Relaxed structures: Na2Li2CaBi2

Films of Na2Li2CaBi2 with (11-20) faces were cut to different thicknesses. Each has the bulk's composition, and bare surfaces. Indices refer to the conventional cell of the ordered crystal (R-3m). The in-plane lattice was held at the bulk's, and all atoms relaxed.

Na2Li2CaBi2 (R-3m), relaxed in HSE06:
{"group": "R-3m", "cell": {"a": 4.943, "c": 26.341}, "sites": [["Bi", "6c", 0, 0, 0.2617], ["Ca", "3a", 0, 0, 0], ["Li", "6c", 0, 0, 0.3976], ["Na", "6c", 0, 0, 0.1343]]}

Na2Li2CaBi2 (R-3m), relaxed in r2SCAN+D3(BJ)-ATM:
{"group": "R-3m", "cell": {"a": 4.913, "c": 26.029}, "sites": [["Bi", "6c", 0, 0, 0.2612], ["Ca", "3a", 0, 0, 0], ["Li", "6c", 0, 0, 0.3979], ["Na", "6c", 0, 0, 0.1344]]}

The (11-20) surface of Na2Li2CaBi2 (R-3m), 4.9 Å film, relaxed in HSE06:
14
Lattice="9.2338 0.0404 0 -2.681 8.1298 0 0 0 15.4682" pbc="T T F"
Li 7.714 0.65 6.309
Li -1.161 7.52 6.309
Na 4.432 2.916 6.494
Na 2.121 5.255 6.494
Bi 1.282 2.167 6.72
Ca -1.34 4.065 6.676
Bi 5.271 6.003 6.72
Bi 6.611 1.938 8.749
Bi -0.059 6.232 8.749
Ca 0 0 8.792
Na 3.461 1.19 8.974
Na 3.091 6.98 8.974
Li 0.179 3.455 9.159
Li 6.374 4.715 9.159

The (11-20) surface of Na2Li2CaBi2 (R-3m), 4.9 Å film, relaxed in PBEsol:
14
Lattice="9.1001 -0.0001 0 -2.6778 8.1201 0 0 0 15.4682" pbc="T T F"
Li 7.602 0.62 6.293
Li -1.18 7.5 6.293
Na 4.355 2.87 6.471
Na 2.067 5.25 6.471
Bi 1.241 2.159 6.73
Ca -1.339 4.06 6.688
Bi 5.181 5.961 6.73
Bi 6.52 1.901 8.738
Bi -0.098 6.219 8.738
Ca 0 0 8.78
Na 3.406 1.19 8.997
Na 3.016 6.93 8.997
Li 0.159 3.44 9.175
Li 6.263 4.68 9.175

The (11-20) surface of Na2Li2CaBi2 (R-3m), 4.9 Å film, relaxed in r2SCAN:
14
Lattice="9.227 0.0368 0 -2.6822 8.1336 0 0 0 15.4682" pbc="T T F"
Li 7.677 0.633 6.288
Li -1.132 7.537 6.288
Na 4.428 2.916 6.491
Na 2.117 5.254 6.491
Bi 1.284 2.177 6.718
Ca -1.341 4.067 6.709
Bi 5.261 5.994 6.718
Bi 6.602 1.927 8.75
Bi -0.057 6.243 8.75
Ca 0 0 8.759
Na 3.458 1.188 8.978
Na 3.087 6.983 8.978
Li 0.209 3.47 9.181
Li 6.336 4.7 9.181

The (11-20) surface of Na2Li2CaBi2 (R-3m), 7.4 Å film, relaxed in HSE06:
21
Lattice="9.2338 0.0404 0 -2.681 8.1298 0 0 0 17.9364" pbc="T T F"
Li 7.891 0.688 6.21
Li -1.338 7.482 6.21
Na 4.359 2.863 6.32
Na 2.194 5.307 6.32
Bi 1.182 2.131 6.426
Bi 5.371 6.039 6.426
Ca -1.34 4.065 7.051
Ca 0 0 8.968
Na 3.246 1.116 8.968
Bi 6.352 2.007 8.968
Li 1.231 3.429 8.968
Li 5.321 4.741 8.968
Bi 0.201 6.163 8.968
Na 3.307 7.054 8.968
Ca -1.34 4.065 10.885
Bi 1.182 2.131 11.51
Bi 5.371 6.039 11.51
Na 4.359 2.863 11.617
Na 2.194 5.307 11.617
Li 7.891 0.688 11.727
Li -1.338 7.482 11.727

The (11-20) surface of Na2Li2CaBi2 (R-3m), 7.4 Å film, relaxed in PBEsol:
21
Lattice="9.1001 -0.0001 0 -2.6778 8.1201 0 0 0 17.9364" pbc="T T F"
Li 7.726 0.653 6.246
Li -1.304 7.467 6.246
Na 4.288 2.824 6.294
Na 2.134 5.296 6.294
Bi 1.143 2.125 6.452
Bi 5.279 5.995 6.452
Ca -1.339 4.06 7.059
Ca 0 0 8.968
Na 3.205 1.118 8.968
Bi 6.287 1.963 8.968
Li 1.225 3.453 8.968
Li 5.197 4.667 8.968
Bi 0.136 6.157 8.968
Na 3.218 7.002 8.968
Ca -1.339 4.06 10.878
Bi 1.143 2.125 11.485
Bi 5.279 5.995 11.485
Na 4.288 2.824 11.642
Na 2.134 5.296 11.642
Li 7.726 0.653 11.69
Li -1.304 7.467 11.69

The (11-20) surface of Na2Li2CaBi2 (R-3m), 7.4 Å film, relaxed in r2SCAN:
21
Lattice="9.227 0.0368 0 -2.6822 8.1336 0 0 0 17.9364" pbc="T T F"
Li 7.878 0.682 6.195
Li -1.333 7.489 6.195
Na 4.358 2.856 6.301
Na 2.187 5.314 6.301
Bi 1.182 2.137 6.438
Bi 5.362 6.033 6.438
Ca -1.341 4.067 7.061
Ca 0 0 8.968
Na 3.246 1.107 8.968
Bi 6.345 2.006 8.968
Li 1.252 3.451 8.968
Li 5.293 4.719 8.968
Bi 0.2 6.164 8.968
Na 3.298 7.063 8.968
Ca -1.341 4.067 10.876
Bi 1.182 2.137 11.499
Bi 5.362 6.033 11.499
Na 4.358 2.856 11.636
Na 2.187 5.314 11.636
Li 7.878 0.682 11.741
Li -1.333 7.489 11.741

The (11-20) surface of Na2Li2CaBi2 (R-3m), 9.9 Å film, relaxed in HSE06:
28
Lattice="9.2338 0.0404 0 -2.681 8.1298 0 0 0 20.4046" pbc="T T F"
Na 4.396 2.903 6.264
Na 2.157 5.268 6.264
Li 7.886 0.709 6.425
Li -1.334 7.461 6.425
Bi 1.208 2.123 6.523
Bi 5.345 6.048 6.523
Ca -1.34 4.065 7.042
Na 3.324 1.164 8.81
Na 3.229 7.006 8.81
Bi 6.417 2.008 8.872
Bi 0.136 6.163 8.872
Li 1.215 3.467 9.01
Li 5.338 4.704 9.01
Ca 0 0 9.235
Ca -1.34 4.065 11.169
Li 6.678 0.639 11.395
Li -0.125 7.532 11.395
Bi 1.477 2.098 11.533
Bi 5.076 6.073 11.533
Na 4.569 2.941 11.594
Na 1.984 5.229 11.594
Ca 0 0 13.363
Bi 6.686 1.983 13.882
Bi -0.133 6.188 13.882
Li 0.007 3.396 13.979
Li 6.546 4.774 13.979
Na 3.498 1.203 14.14
Na 3.055 6.967 14.14

The (11-20) surface of Na2Li2CaBi2 (R-3m), 9.9 Å film, relaxed in PBEsol:
28
Lattice="9.1001 -0.0001 0 -2.6778 8.1201 0 0 0 20.4046" pbc="T T F"
Na 4.324 2.864 6.256
Na 2.099 5.256 6.256
Li 7.737 0.671 6.436
Li -1.315 7.449 6.436
Bi 1.17 2.115 6.544
Bi 5.252 6.005 6.544
Ca -1.339 4.06 7.044
Na 3.281 1.155 8.815
Na 3.141 6.965 8.815
Bi 6.351 1.976 8.884
Bi 0.072 6.144 8.884
Li 1.189 3.47 9.016
Li 5.233 4.65 9.016
Ca 0 0 9.233
Ca -1.339 4.06 11.172
Li 6.572 0.59 11.389
Li -0.15 7.53 11.389
Bi 1.411 2.084 11.521
Bi 5.012 6.036 11.521
Na 4.48 2.905 11.59
Na 1.942 5.215 11.59
Ca 0 0 13.361
Bi 6.591 1.945 13.861
Bi -0.169 6.175 13.861
Li 0.024 3.389 13.969
Li 6.398 4.731 13.969
Na 3.438 1.196 14.149
Na 2.985 6.924 14.149

The (11-20) surface of Na2Li2CaBi2 (R-3m), 9.9 Å film, relaxed in r2SCAN:
28
Lattice="9.227 0.0368 0 -2.6822 8.1336 0 0 0 20.4046" pbc="T T F"
Na 4.396 2.899 6.249
Na 2.149 5.271 6.249
Li 7.876 0.703 6.402
Li -1.331 7.467 6.402
Bi 1.208 2.13 6.524
Bi 5.337 6.041 6.524
Ca -1.341 4.067 7.057
Na 3.322 1.156 8.802
Na 3.222 7.014 8.802
Bi 6.408 2.007 8.88
Bi 0.137 6.163 8.88
Li 1.229 3.477 9.01
Li 5.316 4.693 9.01
Ca 0 0 9.224
Ca -1.341 4.067 11.181
Li 6.657 0.626 11.395
Li -0.113 7.544 11.395
Bi 1.478 2.096 11.524
Bi 5.067 6.074 11.524
Na 4.564 2.947 11.603
Na 1.981 5.223 11.603
Ca 0 0 13.348
Bi 6.678 1.974 13.88
Bi -0.133 6.197 13.88
Li 0.01 3.4 14.003
Li 6.534 4.77 14.003
Na 3.49 1.205 14.156
Na 3.055 6.966 14.156

The (11-20) surface of Na2Li2CaBi2 (R-3m), 12.3 Å film, relaxed in HSE06:
35
Lattice="9.2338 0.0404 0 -2.681 8.1298 0 0 0 22.8728" pbc="T T F"
Na 4.395 2.923 6.292
Na 2.158 5.247 6.292
Li 7.901 0.706 6.37
Li -1.348 7.464 6.37
Bi 1.195 2.121 6.467
Bi 5.358 6.05 6.467
Ca -1.34 4.065 7.027
Na 3.299 1.128 8.777
Na 3.254 7.042 8.777
Bi 6.424 2.043 8.923
Bi 0.129 6.127 8.923
Li 1.086 3.39 8.996
Li 5.467 4.781 8.996
Ca 0 0 9.185
Li 6.802 0.696 11.436
Bi 1.383 2.012 11.436
Na 4.465 2.897 11.436
Ca -1.34 4.065 11.436
Na 2.088 5.273 11.436
Bi 5.17 6.159 11.436
Li -0.249 7.474 11.436
Ca 0 0 13.688
Li 1.086 3.39 13.877
Li 5.467 4.781 13.877
Bi 6.424 2.043 13.95
Bi 0.129 6.127 13.95
Na 3.299 1.128 14.095
Na 3.254 7.042 14.095
Ca -1.34 4.065 15.846
Bi 1.195 2.121 16.406
Bi 5.358 6.05 16.406
Li 7.901 0.706 16.503
Li -1.348 7.464 16.503
Na 4.395 2.923 16.581
Na 2.158 5.247 16.581

The (11-20) surface of Na2Li2CaBi2 (R-3m), 12.3 Å film, relaxed in PBEsol:
35
Lattice="9.1001 -0.0001 0 -2.6778 8.1201 0 0 0 22.8728" pbc="T T F"
Na 4.319 2.885 6.299
Na 2.104 5.235 6.299
Li 7.744 0.67 6.369
Li -1.322 7.45 6.369
Bi 1.16 2.109 6.488
Bi 5.262 6.011 6.488
Ca -1.339 4.06 6.998
Na 3.255 1.114 8.803
Na 3.167 7.006 8.803
Bi 6.365 2.022 8.926
Bi 0.057 6.098 8.926
Li 1.018 3.372 9.008
Li 5.404 4.748 9.008
Ca 0 0 9.15
Li 6.796 0.7 11.436
Bi 1.296 1.981 11.436
Na 4.384 2.86 11.436
Ca -1.339 4.06 11.436
Na 2.039 5.26 11.436
Bi 5.126 6.139 11.436
Li -0.374 7.42 11.436
Ca 0 0 13.723
Bi 6.365 2.022 13.947
Li 1.018 3.372 13.864
Li 5.404 4.748 13.864
Bi 0.057 6.098 13.947
Na 3.255 1.114 14.069
Na 3.167 7.006 14.069
Ca -1.339 4.06 15.874
Bi 1.16 2.109 16.385
Bi 5.262 6.011 16.385
Li 7.744 0.67 16.504
Li -1.322 7.45 16.504
Na 4.319 2.885 16.574
Na 2.104 5.235 16.574

The (11-20) surface of Na2Li2CaBi2 (R-3m), 12.3 Å film, relaxed in r2SCAN:
35
Lattice="9.227 0.0368 0 -2.6822 8.1336 0 0 0 22.8728" pbc="T T F"
Li 7.892 0.701 6.348
Na 4.394 2.918 6.273
Na 2.151 5.253 6.273
Li -1.347 7.469 6.348
Bi 1.196 2.128 6.473
Bi 5.349 6.043 6.473
Ca -1.341 4.067 7.045
Na 3.297 1.121 8.77
Na 3.248 7.05 8.77
Bi 6.412 2.04 8.926
Bi 0.132 6.13 8.926
Li 1.107 3.402 8.997
Li 5.438 4.768 8.997
Ca 0 0 9.183
Li 6.784 0.688 11.436
Bi 1.386 2.012 11.436
Na 4.462 2.894 11.436
Ca -1.341 4.067 11.436
Na 2.083 5.276 11.436
Bi 5.159 6.158 11.436
Li -0.239 7.483 11.436
Ca 0 0 13.69
Bi 6.412 2.04 13.947
Li 1.107 3.402 13.876
Li 5.438 4.768 13.876
Bi 0.132 6.13 13.947
Na 3.297 1.121 14.103
Na 3.248 7.05 14.103
Ca -1.341 4.067 15.828
Bi 1.196 2.128 16.4
Bi 5.349 6.043 16.4
Li 7.892 0.701 16.524
Li -1.347 7.469 16.524
Na 4.394 2.918 16.599
Na 2.151 5.253 16.599

The (11-20) surface of Na2Li2CaBi2 (R-3m), 12.3 Å film, relaxed in r2SCAN+D3(BJ)-ATM:
35
Lattice="9.1293 0.0241 0 -2.6647 8.0806 0 0 0 22.8728" pbc="T T F"
Na 4.344 2.877 6.289
Na 2.12 5.228 6.289
Li 7.791 0.689 6.377
Li -1.327 7.416 6.377
Bi 1.188 2.112 6.491
Bi 5.277 5.993 6.491
Ca -1.332 4.04 7.052
Na 3.266 1.116 8.792
Na 3.198 6.988 8.792
Bi 6.346 2.015 8.943
Bi 0.119 6.09 8.943
Li 1.096 3.384 9.008
Li 5.369 4.72 9.008
Ca 0 0 9.191
Li 6.709 0.669 11.436
Bi 1.368 2 11.436
Na 4.411 2.869 11.436
Ca -1.332 4.04 11.436
Na 2.053 5.235 11.436
Bi 5.096 6.104 11.436
Li -0.245 7.436 11.436
Ca 0 0 13.682
Bi 6.346 2.015 13.93
Li 1.096 3.384 13.865
Li 5.369 4.72 13.865
Bi 0.119 6.09 13.93
Na 3.266 1.116 14.081
Na 3.198 6.988 14.081
Ca -1.332 4.04 15.821
Bi 1.188 2.112 16.382
Bi 5.277 5.993 16.382
Li 7.791 0.689 16.495
Li -1.327 7.416 16.495
Na 4.344 2.877 16.584
Na 2.12 5.228 16.584
